Relaxed structures: Sn5Ge2Si3

Biaxial strain was applied to Sn5Ge2Si3 in the (100) plane. Positive strain is tensile. Indices refer to the conventional cell of the ordered crystal (Imm2). The atoms and the rest of the lattice relaxed, so that the only stress is the imposed one.

Sn5Ge2Si3 (Imm2), relaxed in LDA (VASP):
{"group": "Imm2", "cell": {"a": 4.215, "b": 4.258, "c": 30.152}, "sites": [["Ge", "2a", 0, 0, 0.7607], ["Ge", "2b", 0, 0.5, 0.3055], ["Si", "2a", 0, 0, 0.9457], ["Si", "2b", 0, 0.5, 0.4859], ["Si", "2b", 0, 0.5, 0.9063], ["Sn", "2a", 0, 0, 0.1509], ["Sn", "2a", 0, 0, 0.3565], ["Sn", "2a", 0, 0, 0.5348], ["Sn", "2b", 0, 0.5, 0.0938], ["Sn", "2b", 0, 0.5, 0.7099]]}

Sn5Ge2Si3 (Imm2), relaxed in HSE06 (our DFT code):
{"group": "Imm2", "cell": {"a": 4.251, "b": 4.268, "c": 30.438}, "sites": [["Ge", "2a", 0, 0, 0.3049], ["Ge", "2b", 0, 0.5, 0.7601], ["Si", "2a", 0, 0, 0.487], ["Si", "2a", 0, 0, 0.9054], ["Si", "2b", 0, 0.5, 0.9461], ["Sn", "2a", 0, 0, 0.094], ["Sn", "2a", 0, 0, 0.7092], ["Sn", "2b", 0, 0.5, 0.1513], ["Sn", "2b", 0, 0.5, 0.356], ["Sn", "2b", 0, 0.5, 0.536]]}

Sn5Ge2Si3 (Imm2), relaxed in HISS (our DFT code):
{"group": "Imm2", "cell": {"a": 4.227, "b": 4.241, "c": 30.256}, "sites": [["Ge", "2a", 0, 0, 0.76], ["Ge", "2b", 0, 0.5, 0.3046], ["Si", "2a", 0, 0, 0.9462], ["Si", "2b", 0, 0.5, 0.4873], ["Si", "2b", 0, 0.5, 0.9051], ["Sn", "2a", 0, 0, 0.1514], ["Sn", "2a", 0, 0, 0.3556], ["Sn", "2a", 0, 0, 0.5364], ["Sn", "2b", 0, 0.5, 0.0942], ["Sn", "2b", 0, 0.5, 0.7092]]}

Sn5Ge2Si3 (Imm2), -0.8% biaxial strain in the (100) plane, relaxed in r2SCAN (our DFT code):
{"group": "Imm2", "cell": {"a": 4.242, "b": 4.278, "c": 30.222}, "sites": [["Ge", "2a", 0, 0, 0.6951], ["Ge", "2b", 0, 0.5, 0.7392], ["Si", "2a", 0, 0, 0.0946], ["Si", "2a", 0, 0, 0.5138], ["Si", "2b", 0, 0.5, 0.5539], ["Sn", "2a", 0, 0, 0.2905], ["Sn", "2a", 0, 0, 0.9064], ["Sn", "2b", 0, 0.5, 0.1437], ["Sn", "2b", 0, 0.5, 0.3484], ["Sn", "2b", 0, 0.5, 0.9644]]}

Sn5Ge2Si3 (Imm2), -0.8% biaxial strain in the (100) plane, relaxed in PBEsol (our DFT code):
{"group": "Imm2", "cell": {"a": 4.245, "b": 4.262, "c": 30.082}, "sites": [["Ge", "2a", 0, 0, 0.7388], ["Ge", "2b", 0, 0.5, 0.6946], ["Si", "2a", 0, 0, 0.5541], ["Si", "2b", 0, 0.5, 0.0939], ["Si", "2b", 0, 0.5, 0.5145], ["Sn", "2a", 0, 0, 0.143], ["Sn", "2a", 0, 0, 0.3487], ["Sn", "2a", 0, 0, 0.9653], ["Sn", "2b", 0, 0.5, 0.2903], ["Sn", "2b", 0, 0.5, 0.9068]]}

Sn5Ge2Si3 (Imm2), -0.8% biaxial strain in the (100) plane, relaxed in LDA (VASP):
{"group": "Imm2", "cell": {"a": 4.225, "b": 4.249, "c": 29.911}, "sites": [["Ge", "2a", 0, 0, 0.739], ["Ge", "2b", 0, 0.5, 0.6948], ["Si", "2a", 0, 0, 0.5539], ["Si", "2b", 0, 0.5, 0.0939], ["Si", "2b", 0, 0.5, 0.5144], ["Sn", "2a", 0, 0, 0.1432], ["Sn", "2a", 0, 0, 0.3487], ["Sn", "2a", 0, 0, 0.9649], ["Sn", "2b", 0, 0.5, 0.2905], ["Sn", "2b", 0, 0.5, 0.9066]]}

Sn5Ge2Si3 (Imm2), -0.8% biaxial strain in the (100) plane, relaxed in HSE06 (our DFT code):
{"group": "Imm2", "cell": {"a": 4.233, "b": 4.272, "c": 30.191}, "sites": [["Ge", "2a", 0, 0, 0.6953], ["Ge", "2b", 0, 0.5, 0.7396], ["Si", "2a", 0, 0, 0.0947], ["Si", "2a", 0, 0, 0.5133], ["Si", "2b", 0, 0.5, 0.5538], ["Sn", "2a", 0, 0, 0.2909], ["Sn", "2a", 0, 0, 0.9063], ["Sn", "2b", 0, 0.5, 0.1438], ["Sn", "2b", 0, 0.5, 0.3485], ["Sn", "2b", 0, 0.5, 0.9639]]}

Sn5Ge2Si3 (Imm2), -0.8% biaxial strain in the (100) plane, relaxed in HISS (our DFT code):
{"group": "Imm2", "cell": {"a": 4.207, "b": 4.245, "c": 30.022}, "sites": [["Ge", "2a", 0, 0, 0.7398], ["Ge", "2b", 0, 0.5, 0.6956], ["Si", "2a", 0, 0, 0.5538], ["Si", "2b", 0, 0.5, 0.095], ["Si", "2b", 0, 0.5, 0.5129], ["Sn", "2a", 0, 0, 0.1442], ["Sn", "2a", 0, 0, 0.3483], ["Sn", "2a", 0, 0, 0.9634], ["Sn", "2b", 0, 0.5, 0.291], ["Sn", "2b", 0, 0.5, 0.906]]}

Sn5Ge2Si3 (Imm2), -1.6% biaxial strain in the (100) plane, relaxed in r2SCAN (our DFT code):
{"group": "Imm2", "cell": {"a": 4.208, "b": 4.307, "c": 29.979}, "sites": [["Ge", "2a", 0, 0, 0.7389], ["Ge", "2b", 0, 0.5, 0.6953], ["Si", "2a", 0, 0, 0.5537], ["Si", "2b", 0, 0.5, 0.0947], ["Si", "2b", 0, 0.5, 0.5142], ["Sn", "2a", 0, 0, 0.1433], ["Sn", "2a", 0, 0, 0.348], ["Sn", "2a", 0, 0, 0.9642], ["Sn", "2b", 0, 0.5, 0.2908], ["Sn", "2b", 0, 0.5, 0.9068]]}

Sn5Ge2Si3 (Imm2), -1.6% biaxial strain in the (100) plane, relaxed in PBEsol (our DFT code):
{"group": "Imm2", "cell": {"a": 4.211, "b": 4.298, "c": 29.84}, "sites": [["Ge", "2a", 0, 0, 0.6949], ["Ge", "2b", 0, 0.5, 0.7384], ["Si", "2a", 0, 0, 0.0941], ["Si", "2a", 0, 0, 0.515], ["Si", "2b", 0, 0.5, 0.5537], ["Sn", "2a", 0, 0, 0.2906], ["Sn", "2a", 0, 0, 0.9073], ["Sn", "2b", 0, 0.5, 0.1427], ["Sn", "2b", 0, 0.5, 0.3483], ["Sn", "2b", 0, 0.5, 0.9651]]}

Sn5Ge2Si3 (Imm2), -1.6% biaxial strain in the (100) plane, relaxed in LDA (VASP):
{"group": "Imm2", "cell": {"a": 4.19, "b": 4.284, "c": 29.67}, "sites": [["Ge", "2a", 0, 0, 0.6951], ["Ge", "2b", 0, 0.5, 0.7386], ["Si", "2a", 0, 0, 0.0941], ["Si", "2a", 0, 0, 0.5149], ["Si", "2b", 0, 0.5, 0.5536], ["Sn", "2a", 0, 0, 0.2908], ["Sn", "2a", 0, 0, 0.9072], ["Sn", "2b", 0, 0.5, 0.1428], ["Sn", "2b", 0, 0.5, 0.3482], ["Sn", "2b", 0, 0.5, 0.9647]]}

Sn5Ge2Si3 (Imm2), -1.6% biaxial strain in the (100) plane, relaxed in HSE06 (our DFT code):
{"group": "Imm2", "cell": {"a": 4.199, "b": 4.296, "c": 29.947}, "sites": [["Ge", "2a", 0, 0, 0.6954], ["Ge", "2b", 0, 0.5, 0.7393], ["Si", "2a", 0, 0, 0.0948], ["Si", "2a", 0, 0, 0.5137], ["Si", "2b", 0, 0.5, 0.5537], ["Sn", "2a", 0, 0, 0.2911], ["Sn", "2a", 0, 0, 0.9066], ["Sn", "2b", 0, 0.5, 0.1434], ["Sn", "2b", 0, 0.5, 0.3482], ["Sn", "2b", 0, 0.5, 0.9638]]}

Sn5Ge2Si3 (Imm2), -1.6% biaxial strain in the (100) plane, relaxed in HISS (our DFT code):
{"group": "Imm2", "cell": {"a": 4.173, "b": 4.265, "c": 29.78}, "sites": [["Ge", "2a", 0, 0, 0.7396], ["Ge", "2b", 0, 0.5, 0.6957], ["Si", "2a", 0, 0, 0.5537], ["Si", "2b", 0, 0.5, 0.0951], ["Si", "2b", 0, 0.5, 0.5132], ["Sn", "2a", 0, 0, 0.1439], ["Sn", "2a", 0, 0, 0.3481], ["Sn", "2a", 0, 0, 0.9633], ["Sn", "2b", 0, 0.5, 0.2911], ["Sn", "2b", 0, 0.5, 0.9063]]}

Sn5Ge2Si3 (Imm2), -2.4% biaxial strain in the (100) plane, relaxed in r2SCAN (our DFT code):
{"group": "Imm2", "cell": {"a": 4.173, "b": 4.336, "c": 29.735}, "sites": [["Ge", "2a", 0, 0, 0.6955], ["Ge", "2b", 0, 0.5, 0.7384], ["Si", "2a", 0, 0, 0.0948], ["Si", "2a", 0, 0, 0.5147], ["Si", "2b", 0, 0.5, 0.5535], ["Sn", "2a", 0, 0, 0.291], ["Sn", "2a", 0, 0, 0.9073], ["Sn", "2b", 0, 0.5, 0.1429], ["Sn", "2b", 0, 0.5, 0.3476], ["Sn", "2b", 0, 0.5, 0.9642]]}

Sn5Ge2Si3 (Imm2), -2.4% biaxial strain in the (100) plane, relaxed in PBEsol (our DFT code):
{"group": "Imm2", "cell": {"a": 4.177, "b": 4.336, "c": 29.597}, "sites": [["Ge", "2a", 0, 0, 0.6951], ["Ge", "2b", 0, 0.5, 0.7378], ["Si", "2a", 0, 0, 0.0943], ["Si", "2a", 0, 0, 0.5157], ["Si", "2b", 0, 0.5, 0.5535], ["Sn", "2a", 0, 0, 0.2908], ["Sn", "2a", 0, 0, 0.9079], ["Sn", "2b", 0, 0.5, 0.1422], ["Sn", "2b", 0, 0.5, 0.3477], ["Sn", "2b", 0, 0.5, 0.965]]}

Sn5Ge2Si3 (Imm2), -2.4% biaxial strain in the (100) plane, relaxed in LDA (VASP):
{"group": "Imm2", "cell": {"a": 4.156, "b": 4.32, "c": 29.428}, "sites": [["Ge", "2a", 0, 0, 0.738], ["Ge", "2b", 0, 0.5, 0.6953], ["Si", "2a", 0, 0, 0.5534], ["Si", "2b", 0, 0.5, 0.0943], ["Si", "2b", 0, 0.5, 0.5156], ["Sn", "2a", 0, 0, 0.1423], ["Sn", "2a", 0, 0, 0.3477], ["Sn", "2a", 0, 0, 0.9646], ["Sn", "2b", 0, 0.5, 0.291], ["Sn", "2b", 0, 0.5, 0.9078]]}

Sn5Ge2Si3 (Imm2), -2.4% biaxial strain in the (100) plane, relaxed in HSE06 (our DFT code):
{"group": "Imm2", "cell": {"a": 4.165, "b": 4.324, "c": 29.704}, "sites": [["Ge", "2a", 0, 0, 0.6955], ["Ge", "2b", 0, 0.5, 0.7388], ["Si", "2a", 0, 0, 0.0949], ["Si", "2a", 0, 0, 0.5143], ["Si", "2b", 0, 0.5, 0.5535], ["Sn", "2a", 0, 0, 0.2913], ["Sn", "2a", 0, 0, 0.9071], ["Sn", "2b", 0, 0.5, 0.1429], ["Sn", "2b", 0, 0.5, 0.3478], ["Sn", "2b", 0, 0.5, 0.9638]]}

Sn5Ge2Si3 (Imm2), -2.4% biaxial strain in the (100) plane, relaxed in HISS (our DFT code):
{"group": "Imm2", "cell": {"a": 4.139, "b": 4.288, "c": 29.538}, "sites": [["Ge", "2a", 0, 0, 0.6958], ["Ge", "2b", 0, 0.5, 0.7392], ["Si", "2a", 0, 0, 0.0952], ["Si", "2a", 0, 0, 0.5136], ["Si", "2b", 0, 0.5, 0.5536], ["Sn", "2a", 0, 0, 0.2912], ["Sn", "2a", 0, 0, 0.9066], ["Sn", "2b", 0, 0.5, 0.1436], ["Sn", "2b", 0, 0.5, 0.3478], ["Sn", "2b", 0, 0.5, 0.9633]]}

Sn5Ge2Si3 (Imm2), -2.4% biaxial strain in the (100) plane, other dimensions held, relaxed in r2SCAN (our DFT code):
{"group": "Imm2", "cell": {"a": 4.173, "b": 4.253, "c": 29.735}, "sites": [["Ge", "2a", 0, 0, 0.7388], ["Ge", "2b", 0, 0.5, 0.6953], ["Si", "2a", 0, 0, 0.5538], ["Si", "2b", 0, 0.5, 0.0945], ["Si", "2b", 0, 0.5, 0.5144], ["Sn", "2a", 0, 0, 0.1433], ["Sn", "2a", 0, 0, 0.3481], ["Sn", "2a", 0, 0, 0.9645], ["Sn", "2b", 0, 0.5, 0.2906], ["Sn", "2b", 0, 0.5, 0.9068]]}

Sn5Ge2Si3 (Imm2), -2.4% biaxial strain in the (100) plane, other dimensions held, relaxed in PBEsol (our DFT code):
{"group": "Imm2", "cell": {"a": 4.177, "b": 4.228, "c": 29.597}, "sites": [["Ge", "2a", 0, 0, 0.6948], ["Ge", "2b", 0, 0.5, 0.7384], ["Si", "2a", 0, 0, 0.0939], ["Si", "2a", 0, 0, 0.515], ["Si", "2b", 0, 0.5, 0.5539], ["Sn", "2a", 0, 0, 0.2903], ["Sn", "2a", 0, 0, 0.9071], ["Sn", "2b", 0, 0.5, 0.1428], ["Sn", "2b", 0, 0.5, 0.3485], ["Sn", "2b", 0, 0.5, 0.9654]]}

Sn5Ge2Si3 (Imm2), -2.4% biaxial strain in the (100) plane, other dimensions held, relaxed in LDA (VASP):
{"group": "Imm2", "cell": {"a": 4.156, "b": 4.214, "c": 29.428}, "sites": [["Ge", "2a", 0, 0, 0.7386], ["Ge", "2b", 0, 0.5, 0.695], ["Si", "2a", 0, 0, 0.5538], ["Si", "2b", 0, 0.5, 0.0938], ["Si", "2b", 0, 0.5, 0.515], ["Sn", "2a", 0, 0, 0.1429], ["Sn", "2a", 0, 0, 0.3484], ["Sn", "2a", 0, 0, 0.965], ["Sn", "2b", 0, 0.5, 0.2905], ["Sn", "2b", 0, 0.5, 0.907]]}

Sn5Ge2Si3 (Imm2), -2.4% biaxial strain in the (100) plane, other dimensions held, relaxed in HSE06 (our DFT code):
{"group": "Imm2", "cell": {"a": 4.165, "b": 4.253, "c": 29.704}, "sites": [["Ge", "2a", 0, 0, 0.6954], ["Ge", "2b", 0, 0.5, 0.7391], ["Si", "2a", 0, 0, 0.0946], ["Si", "2a", 0, 0, 0.5139], ["Si", "2b", 0, 0.5, 0.5537], ["Sn", "2a", 0, 0, 0.2909], ["Sn", "2a", 0, 0, 0.9067], ["Sn", "2b", 0, 0.5, 0.1434], ["Sn", "2b", 0, 0.5, 0.3482], ["Sn", "2b", 0, 0.5, 0.964]]}

Sn5Ge2Si3 (Imm2), -2.4% biaxial strain in the (100) plane, other dimensions held, relaxed in HISS (our DFT code):
{"group": "Imm2", "cell": {"a": 4.139, "b": 4.227, "c": 29.538}, "sites": [["Ge", "2a", 0, 0, 0.6957], ["Ge", "2b", 0, 0.5, 0.7394], ["Si", "2a", 0, 0, 0.095], ["Si", "2a", 0, 0, 0.5134], ["Si", "2b", 0, 0.5, 0.5537], ["Sn", "2a", 0, 0, 0.291], ["Sn", "2a", 0, 0, 0.9063], ["Sn", "2b", 0, 0.5, 0.1439], ["Sn", "2b", 0, 0.5, 0.3481], ["Sn", "2b", 0, 0.5, 0.9635]]}
